Relaxed structures: TiSi2

Hydrostatic pressure was applied to TiSi2. The atoms and the lattice relaxed at each pressure.

TiSi2 (Fddd), at 2.5 GPa, relaxed in r2SCAN (VASP):
{"group": "Fddd", "origin": 2, "cell": {"a": 4.757, "b": 8.182, "c": 8.483}, "sites": [["Si", "16f", 0.125, 0.2877, 0.125], ["Ti", "8b", 0.125, 0.125, 0.625]]}

TiSi2 (Fddd), at 2.5 GPa, relaxed in PBE (VASP):
{"group": "Fddd", "origin": 2, "cell": {"a": 4.778, "b": 8.211, "c": 8.52}, "sites": [["Si", "16f", 0.125, 0.2883, 0.125], ["Ti", "8b", 0.125, 0.125, 0.625]]}

TiSi2 (Fddd), at 5 GPa, relaxed in r2SCAN (VASP):
{"group": "Fddd", "origin": 2, "cell": {"a": 4.732, "b": 8.132, "c": 8.45}, "sites": [["Si", "16f", 0.125, 0.2878, 0.125], ["Ti", "8b", 0.125, 0.125, 0.625]]}

TiSi2 (Fddd), at 5 GPa, relaxed in PBE (VASP):
{"group": "Fddd", "origin": 2, "cell": {"a": 4.751, "b": 8.159, "c": 8.484}, "sites": [["Si", "16f", 0.125, 0.2884, 0.125], ["Ti", "8b", 0.125, 0.125, 0.625]]}

TiSi2 (Fddd), at 7.5 GPa, relaxed in r2SCAN (VASP):
{"group": "Fddd", "origin": 2, "cell": {"a": 4.708, "b": 8.085, "c": 8.418}, "sites": [["Si", "16f", 0.125, 0.2879, 0.125], ["Ti", "8b", 0.125, 0.125, 0.625]]}

TiSi2 (Fddd), at 7.5 GPa, relaxed in PBE (VASP):
{"group": "Fddd", "origin": 2, "cell": {"a": 4.727, "b": 8.11, "c": 8.451}, "sites": [["Si", "16f", 0.125, 0.2885, 0.125], ["Ti", "8b", 0.125, 0.125, 0.625]]}
